Relaxed structures: Cd2HgSSe2

Films of Cd2HgSSe2 with (100) faces were cut to different thicknesses. Each has the bulk's composition, and bare surfaces. Indices refer to the conventional cell of the ordered crystal (Imm2). On the tetragonal axes of the simpler crystal in which S and Se aren't told apart, (100) is of the type {100}. The in-plane lattice was held at the bulk's, and all atoms relaxed.

The (100) surface of Cd2HgSSe2 (Imm2), 4.3 Å film, relaxed in PBEsol (GPAW):
12
Lattice="4.2599 0 0 0 17.9896 0 0 0 15.1257" pbc="T T F"
Se 0 16.088 5.963
Se 0 4.489 6.101
Cd 2.13 3.293 6.925
S 0 10.245 6.863
Cd 2.13 15.152 7.089
Hg 0 0.205 7.456
Hg 2.13 9.199 7.669
Cd 0 6.157 8.037
Cd 0 12.288 8.201
S 2.13 1.251 8.262
Se 2.13 13.484 9.024
Se 2.13 7.093 9.163

The (100) surface of Cd2HgSSe2 (Imm2), 6.4 Å film, relaxed in PBEsol (GPAW) (doubtful):
18
Lattice="4.2599 0 0 0 17.9896 0 0 0 17.2514" pbc="T T F"
Se 0 16.557 6.244
Se 0 4.393 6.317
S 0 10.493 6.439
Cd 2.13 15.282 6.888
Cd 2.13 3.117 6.958
Hg 2.13 9.323 6.957
S 2.13 1.27 8.626
Cd 0 5.674 8.626
Se 2.13 7.276 8.626
Cd 0 11.765 8.626
Se 2.13 13.351 8.626
Hg 0 17.732 8.626
Cd 2.13 3.117 10.293
Hg 2.13 9.323 10.295
Cd 2.13 15.282 10.364
S 0 10.493 10.812
Se 0 4.393 10.935
Se 0 16.557 11.008

The (100) surface of Cd2HgSSe2 (Imm2), 8.5 Å film, relaxed in PBEsol (GPAW):
24
Lattice="4.2599 0 0 0 17.9896 0 0 0 19.3771" pbc="T T F"
Se 0 4.275 6.234
Se 0 16.515 6.283
S 0 10.538 6.351
Hg 2.13 9.42 6.98
Cd 2.13 3.145 7.129
Cd 2.13 15.324 7.112
Cd 0 5.852 8.294
Cd 0 11.858 8.469
Hg 0 17.901 8.497
Se 2.13 7.374 8.603
S 2.13 1.347 8.824
Se 2.13 13.382 8.798
Se 0 4.388 10.579
S 0 10.342 10.553
Se 0 16.369 10.774
Cd 2.13 2.864 10.908
Hg 2.13 8.906 10.88
Cd 2.13 14.847 11.083
Cd 0 12.14 12.248
Cd 0 6.329 12.265
Hg 0 0.425 12.398
S 2.13 1.543 13.027
Se 2.13 7.52 13.094
Se 2.13 13.27 13.143
